Crystal record: Cd2Sn5S7 (R3m)

This crystal was built from Cd2Zn5Te7 (R3m; itself made from ZnTe by substitution) by replacing Te by S, then replacing Zn by Sn.

Method
r2SCAN: meta-GGA DFT (VASP), gave the structure
HSE06: hybrid DFT (VASP), at the r2SCAN geometry
PBEsol: plane-wave DFT (VASP), relaxed for itself

Computing times, on virtual CPUs of a shared Intel Xeon server
Method | k-points | One run
r2SCAN (VASP) | 10×10×10 | 25 min on 16 CPUs
PBEsol (VASP) | 10×10×10 | 3.6 min on 16 CPUs
HSE06 (VASP) | 4×4×4 | 98 min on 16 CPUs
One run is the wall time to compute the 14-atom cell from scratch, at fixed geometry with those k-points, plus any analysis of its bands, orbitals and charges, which differs between methods. Semilocal runs correct the energies, forces and stresses of HSE06 (VASP) for a coarse k-mesh, and a single run's time leaves them out.

An atom moved by 0.8 Å as the cell relaxed, so its bonds may not be those that it was built with. The cell's proportions changed by 33% as it relaxed. A machine-learned potential finds that this structure, once disturbed, distorts and gains at least 110 meV per atom. The formation energy's elemental references include the S8 molecule. The HSE06 k-mesh is coarse, which can put its gap about 0.1 eV off.

Structure
data_Cd2Sn5S7
_symmetry_space_group_name_H-M 'R3m'
_symmetry_Int_Tables_number 160
_cell_length_a 3.958
_cell_length_b 3.958
_cell_length_c 97.649
_cell_angle_alpha 90
_cell_angle_beta 90
_cell_angle_gamma 120
loop_
_atom_site_label
_atom_site_fract_x
_atom_site_fract_y
_atom_site_fract_z
Sn1 0 0 0.3532
Sn2 0 0 0.0716
Sn3 0 0 0.7901
Sn4 0 0 0.2124
Sn5 0 0 0.9305
Cd1 0 0 0.4998
Cd2 0 0 0.6403
S1 0 0 0.034
S2 0 0 0.7524
S3 0 0 0.4709
S4 0 0 0.1749
S5 0 0 0.8933
S6 0 0 0.6113
S7 0 0 0.3153

Stability
At 0 K, the machine-learned potential MACE-MPA-0 finds a vibration that is very soft or unstable.

Properties
Property | Method and value
Band gap (eV) | r2SCAN gives 0.12, HSE06 gives 0.34, PBEsol gives 0.16
Formation energy (eV/atom) | r2SCAN gives −0.376, PBEsol gives −0.309
Volume per atom (Å³) | r2SCAN gives 31.54, PBEsol gives 29.37